Relaxed structures: Nb2O5

The amount of Co in Nb2O5 was varied, by putting it in place of one Nb atom in cells of 28 and 14 atoms. In each cell the atoms and the lattice relaxed.

Nb2O5 (C2/m), relaxed in PBEsol:
{"group": "C2/m", "cell": {"a": 8.439, "b": 6.713, "c": 5.687, "beta": 129.8}, "sites": [["Nb", "4i", 0.2218, 0.5, 0.6258], ["O", "2a", 0, 0, 0], ["O", "4f", 0.25, 0.25, 0.5], ["O", "4i", 0.088, 0.5, 0.7804]]}

Co substituting for Nb in Nb2O5 (C2/m), 12.5% Co, spin-polarized, relaxed in PBEsol:
28
Lattice="-0.6794 0 -8.6226 -4.0657 -6.5469 4.4093 -4.0657 6.5469 4.4093" pbc="T T T"
O -1.639 -0.34 -6.837
Nb -2.104 -0.34 -5.034
O -2.611 -1.981 -4.309
O -2.611 1.301 -4.309
Nb -2.973 -3.723 -3.505
Nb -2.973 3.043 -3.505
O -5.504 -0.34 -2.35
O -3.497 -3.961 -1.74
O -3.497 3.281 -1.74
Co -6.075 -0.34 -0.741
O -4.532 -0.34 0.034
O -6.496 -1.969 0.105
O -2.377 -2.02 0.066
O -6.496 1.289 0.105
O -2.377 1.34 0.066
O -4.434 6.207 0.233
Nb -2.762 -0.34 0.88
O -5.258 -3.865 1.916
O -5.258 3.185 1.916
O -3.327 -0.34 2.598
Nb -5.809 -3.632 3.648
Nb -5.809 2.952 3.648
O -4.086 -3.642 4.421
O -4.086 2.962 4.421
O -6.15 -1.903 4.47
O -6.15 1.222 4.47
Nb -6.717 -0.34 5.279
O -7.062 -0.34 7.158

Co substituting for Nb in Nb2O5 (C2/m), 12.5% Co, spin-polarized, relaxed in r2SCAN:
28
Lattice="-0.9334 0 -8.4296 -3.8783 -6.6413 4.1761 -3.8783 6.6413 4.1761" pbc="T T T"
O -1.801 -0.345 -6.76
Nb -2.221 -0.345 -4.949
O -2.727 -1.999 -4.253
O -2.727 1.309 -4.253
Nb -3.062 -3.78 -3.513
Nb -3.062 3.09 -3.513
O -5.45 -0.345 -2.524
O -3.543 -3.982 -1.741
O -3.543 3.291 -1.741
Co -5.991 -0.345 -0.917
O -6.398 -2.012 -0.123
O -4.471 -0.345 -0.131
O -6.398 1.322 -0.123
O -2.358 -2.045 -0.003
O -2.358 1.354 -0.003
O -4.377 6.296 0.104
Nb -2.69 -0.345 0.783
O -5.089 -3.867 1.65
O -5.089 3.177 1.65
O -3.243 -0.345 2.493
Nb -5.612 -3.677 3.382
Nb -5.612 2.987 3.382
O -3.91 -3.737 4.196
O -5.918 -1.921 4.151
O -5.918 1.231 4.151
O -3.91 3.047 4.196
Nb -6.482 -0.345 4.943
O -6.764 -0.345 6.812

Co substituting for Nb in Nb2O5 (C2/m), 25% Co, spin-polarized, relaxed in PBEsol (doubtful: the cells may be in different spin or electronic states, so their differences needn't come from the stated change):
14
Lattice="3.6423 0 -3.8132 4.7867 0 4.1457 0 -6.6512 0" pbc="T T T"
O 3.65 -3.671 -3.781
O 2.956 -0.346 -2.138
O 4.946 -3.671 -1.42
Co 2.419 -0.346 -0.579
Nb 6.747 -3.671 -0.443
O 2.254 -5.272 -0.224
O 2.254 -2.07 -0.224
O 6.291 -5.411 0.252
O 6.291 -1.931 0.252
O 3.925 -0.346 0.466
Nb 1.856 -3.671 0.622
Nb 5.66 -0.346 1.03
O 3.692 -3.671 1.64
O 5.489 -0.346 2.894
